Relaxed structures: CoPt

The outermost plane of Pt on both faces of a (10-10) film of CoPt was replaced by Al, Ni or Pd. The film has 16 atoms in its cell. They relaxed, at the in-plane lattice that an earlier step gave it.

A (10-10) film of CoPt, about 9 Å thick, spin-polarized, relaxed in PBEsol:
16
Lattice="2.6605 0 0 0 8.5396 0 0 0 20.6803" pbc="T T F"
Pt 0 6.026 6.714
Co 1.33 8.199 6.751
Pt 1.33 3.612 7.004
Co 0 1.431 7.553
Co 0 7.869 8.732
Pt 1.33 5.687 9.057
Pt 0 3.228 9.321
Co 1.33 1.044 9.739
Co 1.33 7.496 10.941
Pt 0 5.311 11.359
Pt 1.33 2.853 11.623
Co 0 0.671 11.948
Co 0 7.109 13.127
Pt 1.33 4.928 13.676
Co 1.33 0.341 13.929
Pt 0 2.514 13.966

A (10-10) film of CoPt, about 9 Å thick, spin-polarized, relaxed in r2SCAN:
16
Lattice="2.6605 0 0 0 8.5396 0 0 0 20.6803" pbc="T T F"
Pt 0 6.04 6.645
Co 1.33 8.207 6.678
Pt 1.33 3.609 6.981
Co 0 1.45 7.511
Co 0 7.882 8.702
Pt 1.33 5.702 9.024
Pt 0 3.228 9.326
Co 1.33 1.046 9.739
Co 1.33 7.494 10.941
Pt 0 5.312 11.354
Pt 1.33 2.837 11.656
Co 0 0.658 11.979
Co 0 7.09 13.17
Pt 1.33 4.93 13.7
Co 1.33 0.332 14.002
Pt 0 2.5 14.035

A (10-10) film of CoPt, about 9 Å thick, with Al for the outermost Pt, spin-polarized, relaxed in PBEsol:
16
Lattice="2.6605 0 0 0 8.5396 0 0 0 20.2523" pbc="T T F"
Al 0 5.707 6.444
Pt 1.33 3.548 6.779
Co 1.33 7.846 6.808
Co 0 1.294 7.343
Pt 1.33 5.736 8.69
Co 0 7.918 8.725
Pt 0 3.28 9.133
Co 1.33 1.147 9.502
Co 1.33 7.393 10.75
Pt 0 5.26 11.12
Co 0 0.621 11.527
Pt 1.33 2.804 11.563
Co 0 7.246 12.909
Co 1.33 0.693 13.444
Pt 1.33 4.992 13.473
Al 0 2.832 13.808

A (10-10) film of CoPt, about 9 Å thick, with Al for the outermost Pt, spin-polarized, relaxed in r2SCAN:
16
Lattice="2.6605 0 0 0 8.5396 0 0 0 20.2523" pbc="T T F"
Al 0 5.688 6.4
Pt 1.33 3.542 6.737
Co 1.33 7.87 6.707
Co 0 1.331 7.307
Pt 1.33 5.738 8.657
Co 0 7.93 8.66
Pt 0 3.272 9.125
Co 1.33 1.134 9.53
Co 1.33 7.405 10.723
Pt 0 5.268 11.128
Co 0 0.61 11.592
Pt 1.33 2.801 11.595
Co 0 7.209 12.945
Co 1.33 0.67 13.546
Pt 1.33 4.997 13.516
Al 0 2.852 13.853

A (10-10) film of CoPt, about 9 Å thick, with Ni for the outermost Pt, spin-polarized, relaxed in PBEsol:
16
Lattice="2.6605 0 0 0 8.5396 0 0 0 20.2523" pbc="T T F"
Co 1.33 8.1 6.617
Ni 0 6.014 6.674
Pt 1.33 3.696 6.819
Co 0 1.427 7.335
Co 0 7.868 8.558
Pt 1.33 5.701 8.81
Pt 0 3.24 9.115
Co 1.33 1.061 9.519
Co 1.33 7.479 10.733
Pt 0 5.3 11.137
Pt 1.33 2.838 11.442
Co 0 0.671 11.694
Co 0 7.113 12.917
Pt 1.33 4.844 13.433
Co 1.33 0.44 13.635
Ni 0 2.526 13.579

A (10-10) film of CoPt, about 9 Å thick, with Ni for the outermost Pt, spin-polarized, relaxed in r2SCAN:
16
Lattice="2.6605 0 0 0 8.5396 0 0 0 20.2523" pbc="T T F"
Ni 0 5.922 6.598
Co 1.33 8.009 6.602
Pt 1.33 3.635 6.771
Co 0 1.411 7.295
Co 0 7.885 8.573
Pt 1.33 5.707 8.769
Pt 0 3.237 9.113
Co 1.33 1.073 9.528
Co 1.33 7.467 10.725
Pt 0 5.302 11.139
Pt 1.33 2.832 11.483
Co 0 0.655 11.679
Co 0 7.128 12.957
Pt 1.33 4.905 13.481
Co 1.33 0.531 13.651
Ni 0 2.617 13.654

A (10-10) film of CoPt, about 9 Å thick, with Pd for the outermost Pt, spin-polarized, relaxed in PBEsol:
16
Lattice="2.6605 0 0 0 8.5396 0 0 0 20.2523" pbc="T T F"
Pd 0 6.014 6.449
Co 1.33 8.203 6.583
Pt 1.33 3.598 6.823
Co 0 1.434 7.362
Co 0 7.87 8.537
Pt 1.33 5.694 8.797
Pt 0 3.236 9.137
Co 1.33 1.053 9.539
Co 1.33 7.486 10.714
Pt 0 5.303 11.116
Pt 1.33 2.846 11.455
Co 0 0.67 11.715
Co 0 7.106 12.89
Pt 1.33 4.942 13.429
Co 1.33 0.336 13.669
Pd 0 2.526 13.803
